Relaxed structures: MoSeS

In MoSeS, every Mo atom was replaced by Sn or W. Each began in the structure of MoSeS, and the atoms and the lattice relaxed within its symmetry.

MoSeS (P-3m1), relaxed in PBE+D3(BJ) (VASP):
{"group": "P-3m1", "cell": {"a": 3.21, "c": 24.813}, "sites": [["Mo", "2d", "1/3", "2/3", 0.1209], ["Mo", "2d", "1/3", "2/3", 0.6293], ["S", "2d", "1/3", "2/3", 0.8169], ["S", "2d", "1/3", "2/3", 0.9414], ["Se", "2d", "1/3", "2/3", 0.3022], ["Se", "2d", "1/3", "2/3", 0.4393]]}

MoSeS (P-3m1), relaxed in rev-vdW-DF2 (CP2K):
{"group": "P-3m1", "cell": {"a": 3.243, "c": 25.441}, "sites": [["Mo", "2d", "1/3", "2/3", 0.1193], ["Mo", "2d", "1/3", "2/3", 0.6304], ["S", "2d", "1/3", "2/3", 0.8198], ["S", "2d", "1/3", "2/3", 0.9415], ["Se", "2d", "1/3", "2/3", 0.3024], ["Se", "2d", "1/3", "2/3", 0.4367]]}

SnSeS (P-3m1), unstable to distortion according to a learned potential, relaxed in PBE+D3(BJ) (VASP):
{"group": "P-3m1", "cell": {"a": 3.724, "c": 22.717}, "sites": [["S", "2d", "1/3", "2/3", 0.8064], ["S", "2d", "1/3", "2/3", 0.9489], ["Se", "2d", "1/3", "2/3", 0.2969], ["Se", "2d", "1/3", "2/3", 0.4516], ["Sn", "2d", "1/3", "2/3", 0.1215], ["Sn", "2d", "1/3", "2/3", 0.6275]]}

SnSeS (P-3m1), unstable to distortion according to a learned potential, relaxed in rev-vdW-DF2 (CP2K):
{"group": "P-3m1", "cell": {"a": 3.823, "c": 22.834}, "sites": [["S", "2d", "1/3", "2/3", 0.8058], ["S", "2d", "1/3", "2/3", 0.9506], ["Se", "2d", "1/3", "2/3", 0.2946], ["Se", "2d", "1/3", "2/3", 0.4509], ["Sn", "2d", "1/3", "2/3", 0.1207], ["Sn", "2d", "1/3", "2/3", 0.6289]]}

WSeS (P-3m1), relaxed in PBE+D3(BJ) (VASP):
{"group": "P-3m1", "cell": {"a": 3.214, "c": 24.94}, "sites": [["S", "2d", "1/3", "2/3", 0.8168], ["S", "2d", "1/3", "2/3", 0.9414], ["Se", "2d", "1/3", "2/3", 0.3022], ["Se", "2d", "1/3", "2/3", 0.4395], ["W", "2d", "1/3", "2/3", 0.1209], ["W", "2d", "1/3", "2/3", 0.6292]]}

WSeS (P-3m1), relaxed in rev-vdW-DF2 (CP2K):
{"group": "P-3m1", "cell": {"a": 3.239, "c": 25.613}, "sites": [["S", "2d", "1/3", "2/3", 0.8196], ["S", "2d", "1/3", "2/3", 0.9408], ["Se", "2d", "1/3", "2/3", 0.3027], ["Se", "2d", "1/3", "2/3", 0.4367], ["W", "2d", "1/3", "2/3", 0.1198], ["W", "2d", "1/3", "2/3", 0.6303]]}

SnSeS (P-3m1), held on the lattice of MoSeS, relaxed in PBE+D3(BJ) (VASP):
{"group": "P-3m1", "cell": {"a": 3.21, "c": 24.813}, "sites": [["S", "2d", "1/3", "2/3", 0.8148], ["S", "2d", "1/3", "2/3", 0.9515], ["Se", "2d", "1/3", "2/3", 0.2829], ["Se", "2d", "1/3", "2/3", 0.4566], ["Sn", "2d", "1/3", "2/3", 0.1165], ["Sn", "2d", "1/3", "2/3", 0.6327]]}

SnSeS (P-3m1), held on the lattice of MoSeS, relaxed in rev-vdW-DF2 (CP2K):
{"group": "P-3m1", "cell": {"a": 3.243, "c": 25.445}, "sites": [["S", "2d", "1/3", "2/3", 0.8164], ["S", "2d", "1/3", "2/3", 0.9521], ["Se", "2d", "1/3", "2/3", 0.2781], ["Se", "2d", "1/3", "2/3", 0.4581], ["Sn", "2d", "1/3", "2/3", 0.1151], ["Sn", "2d", "1/3", "2/3", 0.6351]]}
